Relaxed structures: In3AlN3Sb

In In3AlN3Sb, every Al atom was replaced by B or Ga. Each began in the structure of In3AlN3Sb, and the atoms and the lattice relaxed within its symmetry.

In3AlN3Sb (P3m1), unstable to distortion according to a learned potential, relaxed in r2SCAN+rVV10 (VASP):
{"group": "P3m1", "cell": {"a": 3.332, "c": 14.968}, "sites": [["Al", "1a", 0, 0, 0.2996], ["In", "1a", 0, 0, 0.6814], ["In", "1c", "2/3", "1/3", 0.1157], ["In", "1c", "2/3", "1/3", 0.48], ["N", "1a", 0, 0, 0.4236], ["N", "1c", "2/3", "1/3", 0.2641], ["N", "1c", "2/3", "1/3", 0.6227], ["Sb", "1a", 0, 0, 0.8728]]}

In3AlN3Sb (P3m1), unstable to distortion according to a learned potential, relaxed in rev-vdW-DF2 (VASP):
{"group": "P3m1", "cell": {"a": 3.357, "c": 14.921}, "sites": [["Al", "1a", 0, 0, 0.2979], ["In", "1a", 0, 0, 0.6834], ["In", "1c", "2/3", "1/3", 0.1117], ["In", "1c", "2/3", "1/3", 0.4802], ["N", "1a", 0, 0, 0.4233], ["N", "1c", "2/3", "1/3", 0.2624], ["N", "1c", "2/3", "1/3", 0.6242], ["Sb", "1a", 0, 0, 0.8768]]}

In3AlN3Sb (P3m1), unstable to distortion according to a learned potential, relaxed in SCAN+rVV10 (VASP):
{"group": "P3m1", "cell": {"a": 3.325, "c": 15.099}, "sites": [["Al", "1a", 0, 0, 0.3012], ["In", "1a", 0, 0, 0.6798], ["In", "1c", "2/3", "1/3", 0.1192], ["In", "1c", "2/3", "1/3", 0.4802], ["N", "1a", 0, 0, 0.424], ["N", "1c", "2/3", "1/3", 0.2657], ["N", "1c", "2/3", "1/3", 0.6213], ["Sb", "1a", 0, 0, 0.8687]]}

In3BN3Sb (P3m1), unstable to distortion according to a learned potential, relaxed in rev-vdW-DF2 (VASP):
{"group": "P3m1", "cell": {"a": 3.253, "c": 14.558}, "sites": [["B", "1a", 0, 0, 0.3073], ["In", "1a", 0, 0, 0.6841], ["In", "1c", "2/3", "1/3", 0.121], ["In", "1c", "2/3", "1/3", 0.4719], ["N", "1a", 0, 0, 0.4078], ["N", "1c", "2/3", "1/3", 0.2715], ["N", "1c", "2/3", "1/3", 0.6163], ["Sb", "1a", 0, 0, 0.8801]]}

In3BN3Sb (P3m1), unstable to distortion according to a learned potential, relaxed in SCAN+rVV10 (VASP):
{"group": "P3m1", "cell": {"a": 3.224, "c": 14.612}, "sites": [["B", "1a", 0, 0, 0.3088], ["In", "1a", 0, 0, 0.6825], ["In", "1c", "2/3", "1/3", 0.1252], ["In", "1c", "2/3", "1/3", 0.4718], ["N", "1a", 0, 0, 0.4084], ["N", "1c", "2/3", "1/3", 0.2731], ["N", "1c", "2/3", "1/3", 0.6148], ["Sb", "1a", 0, 0, 0.8754]]}

In3GaN3Sb (P3m1), unstable to distortion according to a learned potential, relaxed in r2SCAN+rVV10 (VASP):
{"group": "P3m1", "cell": {"a": 3.362, "c": 15.012}, "sites": [["Ga", "1a", 0, 0, 0.2994], ["In", "1a", 0, 0, 0.6813], ["In", "1c", "2/3", "1/3", 0.1135], ["In", "1c", "2/3", "1/3", 0.4815], ["N", "1a", 0, 0, 0.4273], ["N", "1c", "2/3", "1/3", 0.2608], ["N", "1c", "2/3", "1/3", 0.624], ["Sb", "1a", 0, 0, 0.8722]]}

In3GaN3Sb (P3m1), unstable to distortion according to a learned potential, relaxed in rev-vdW-DF2 (VASP):
{"group": "P3m1", "cell": {"a": 3.39, "c": 14.937}, "sites": [["Ga", "1a", 0, 0, 0.2975], ["In", "1a", 0, 0, 0.6835], ["In", "1c", "2/3", "1/3", 0.1088], ["In", "1c", "2/3", "1/3", 0.4816], ["N", "1a", 0, 0, 0.4271], ["N", "1c", "2/3", "1/3", 0.2586], ["N", "1c", "2/3", "1/3", 0.6258], ["Sb", "1a", 0, 0, 0.877]]}

In3GaN3Sb (P3m1), unstable to distortion according to a learned potential, relaxed in SCAN+rVV10 (VASP):
{"group": "P3m1", "cell": {"a": 3.358, "c": 15.103}, "sites": [["Ga", "1a", 0, 0, 0.3009], ["In", "1a", 0, 0, 0.6799], ["In", "1c", "2/3", "1/3", 0.1159], ["In", "1c", "2/3", "1/3", 0.4816], ["N", "1a", 0, 0, 0.4278], ["N", "1c", "2/3", "1/3", 0.262], ["N", "1c", "2/3", "1/3", 0.6229], ["Sb", "1a", 0, 0, 0.8691]]}

In3GaN3Sb (P3m1), held on the lattice of In3AlN3Sb, relaxed in r2SCAN+rVV10 (VASP):
{"group": "P3m1", "cell": {"a": 3.332, "c": 14.969}, "sites": [["Ga", "1a", 0, 0, 0.2985], ["In", "1a", 0, 0, 0.6832], ["In", "1c", "2/3", "1/3", 0.1118], ["In", "1c", "2/3", "1/3", 0.4821], ["N", "1a", 0, 0, 0.4265], ["N", "1c", "2/3", "1/3", 0.2591], ["N", "1c", "2/3", "1/3", 0.6246], ["Sb", "1a", 0, 0, 0.8743]]}

In3GaN3Sb (P3m1), held on the lattice of In3AlN3Sb, relaxed in rev-vdW-DF2 (VASP):
{"group": "P3m1", "cell": {"a": 3.357, "c": 14.918}, "sites": [["Ga", "1a", 0, 0, 0.2967], ["In", "1a", 0, 0, 0.6854], ["In", "1c", "2/3", "1/3", 0.1076], ["In", "1c", "2/3", "1/3", 0.4823], ["N", "1a", 0, 0, 0.4262], ["N", "1c", "2/3", "1/3", 0.2572], ["N", "1c", "2/3", "1/3", 0.6262], ["Sb", "1a", 0, 0, 0.8785]]}

In3GaN3Sb (P3m1), held on the lattice of In3AlN3Sb, relaxed in SCAN+rVV10 (VASP):
{"group": "P3m1", "cell": {"a": 3.325, "c": 15.104}, "sites": [["Ga", "1a", 0, 0, 0.2998], ["In", "1a", 0, 0, 0.6815], ["In", "1c", "2/3", "1/3", 0.1151], ["In", "1c", "2/3", "1/3", 0.4823], ["N", "1a", 0, 0, 0.4267], ["N", "1c", "2/3", "1/3", 0.2607], ["N", "1c", "2/3", "1/3", 0.6232], ["Sb", "1a", 0, 0, 0.8706]]}
